Relaxed structures: Zr2PtSi2Ge

Films of Zr2PtSi2Ge with (100) faces were cut to different thicknesses. Each has the bulk's composition, and bare surfaces. Indices refer to the conventional cell of the ordered crystal (Pmn21). The in-plane lattice was held at the bulk's, and all atoms relaxed.

Zr2PtSi2Ge (Pmn21), relaxed in PBEsol:
{"group": "Pmn2_1", "cell": {"a": 4.027, "b": 6.493, "c": 7.53}, "sites": [["Ge", "2a", 0, 0.5464, 0.5997], ["Pt", "2a", 0, 0.0608, 0.912], ["Si", "2a", 0, 0.4348, 0.9083], ["Si", "2a", 0, 0.9664, 0.5925], ["Zr", "2a", 0, 0.261, 0.3088], ["Zr", "2a", 0, 0.7399, 0.1787]]}

The (100) surface of Zr2PtSi2Ge (Pmn21), 4.0 Å film, relaxed in r2SCAN:
12
Lattice="6.5638 0 0 0 7.5781 0 0 0 15.0135" pbc="T T F"
Ge 3.664 7.354 6.225
Si 2.963 4.022 6.323
Si 6.159 7.237 6.339
Pt 0.454 4.101 6.364
Zr 1.694 1.577 6.98
Zr 4.888 2.232 7.166
Zr 1.676 6.021 7.847
Zr 4.87 5.366 8.034
Pt 6.11 0.312 8.65
Si 3.601 0.233 8.69
Si 0.405 3.448 8.674
Ge 2.9 3.565 8.788

The (100) surface of Zr2PtSi2Ge (Pmn21), 4.0 Å film, relaxed in PBEsol:
12
Lattice="6.4925 0 0 0 7.5299 0 0 0 15.0135" pbc="T T F"
Si 2.878 4.079 6.33
Si 6.149 7.024 6.332
Ge 3.597 7.203 6.25
Pt 0.401 4.254 6.476
Zr 1.68 1.546 6.919
Zr 4.813 2.249 6.989
Zr 1.679 6.014 8.024
Zr 4.813 5.31 8.095
Pt 6.092 0.489 8.538
Si 3.615 0.314 8.684
Si 0.344 3.259 8.682
Ge 2.896 3.438 8.763

The (100) surface of Zr2PtSi2Ge (Pmn21), 6.0 Å film, relaxed in r2SCAN:
18
Lattice="6.5638 0 0 0 7.5781 0 0 0 17.027" pbc="T T F"
Si 2.808 4.253 6.318
Ge 3.65 7.055 6.315
Si 6.305 6.874 6.396
Pt 0.381 4.44 6.644
Zr 4.89 2.375 6.653
Zr 1.709 1.495 6.773
Si 3.654 0.621 8.514
Pt 6.14 0.584 8.514
Si 0.205 3.032 8.514
Ge 3.046 3.224 8.514
Zr 4.872 5.357 8.514
Zr 1.732 6.192 8.514
Zr 1.709 1.495 10.254
Zr 4.89 2.375 10.374
Pt 0.381 4.44 10.383
Si 6.305 6.874 10.631
Si 2.808 4.253 10.709
Ge 3.65 7.055 10.712

The (100) surface of Zr2PtSi2Ge (Pmn21), 6.0 Å film, relaxed in PBEsol:
18
Lattice="6.4925 0 0 0 7.5299 0 0 0 17.027" pbc="T T F"
Si 2.792 4.251 6.317
Ge 3.588 6.985 6.312
Si 6.253 6.843 6.395
Pt 0.369 4.419 6.634
Zr 4.848 2.336 6.651
Zr 1.683 1.499 6.775
Si 3.599 0.608 8.514
Pt 6.066 0.571 8.514
Si 0.208 3.019 8.514
Ge 3.026 3.204 8.514
Zr 4.827 5.33 8.514
Zr 1.699 6.137 8.514
Zr 1.683 1.499 10.252
Zr 4.848 2.336 10.376
Pt 0.369 4.419 10.393
Si 6.253 6.843 10.632
Si 2.792 4.251 10.71
Ge 3.588 6.985 10.715

The (100) surface of Zr2PtSi2Ge (Pmn21), 8.1 Å film, relaxed in r2SCAN:
24
Lattice="6.5638 0 0 0 7.5781 0 0 0 19.0405" pbc="T T F"
Si 2.844 4.206 6.351
Si 6.352 6.94 6.44
Ge 3.741 7.098 6.35
Zr 4.936 2.379 6.648
Pt 0.438 4.434 6.641
Zr 1.722 1.475 6.778
Zr 4.854 5.281 8.444
Zr 1.746 6.217 8.417
Si 3.708 0.678 8.547
Ge 3.037 3.089 8.525
Pt 6.159 0.642 8.599
Si 0.219 3.031 8.551
Pt 0.405 4.431 10.441
Si 2.855 4.467 10.494
Si 6.345 6.82 10.489
Ge 3.527 6.878 10.515
Zr 1.71 1.492 10.596
Zr 4.818 2.428 10.624
Zr 4.842 5.264 12.262
Pt 6.126 0.645 12.399
Zr 1.628 6.168 12.393
Si 0.212 3.151 12.6
Si 3.72 0.417 12.69
Ge 2.822 3.309 12.69

The (100) surface of Zr2PtSi2Ge (Pmn21), 8.1 Å film, relaxed in PBEsol:
24
Lattice="6.4925 0 0 0 7.5299 0 0 0 19.0405" pbc="T T F"
Si 2.834 4.256 6.345
Ge 3.633 6.976 6.312
Si 6.283 6.885 6.446
Zr 4.881 2.348 6.646
Pt 0.418 4.418 6.638
Zr 1.685 1.486 6.773
Si 3.647 0.655 8.503
Si 0.22 3.015 8.545
Ge 3.004 3.09 8.518
Zr 4.808 5.263 8.476
Zr 1.709 6.161 8.454
Pt 6.083 0.626 8.589
Pt 0.409 4.391 10.451
Si 2.845 4.42 10.538
Si 6.273 6.78 10.495
Ge 3.489 6.855 10.522
Zr 1.684 1.498 10.564
Zr 4.783 2.396 10.586
Zr 4.807 5.25 12.267
Pt 6.074 0.654 12.403
Zr 1.611 6.113 12.394
Si 0.21 3.12 12.595
Si 3.659 0.491 12.695
Ge 2.859 3.211 12.728
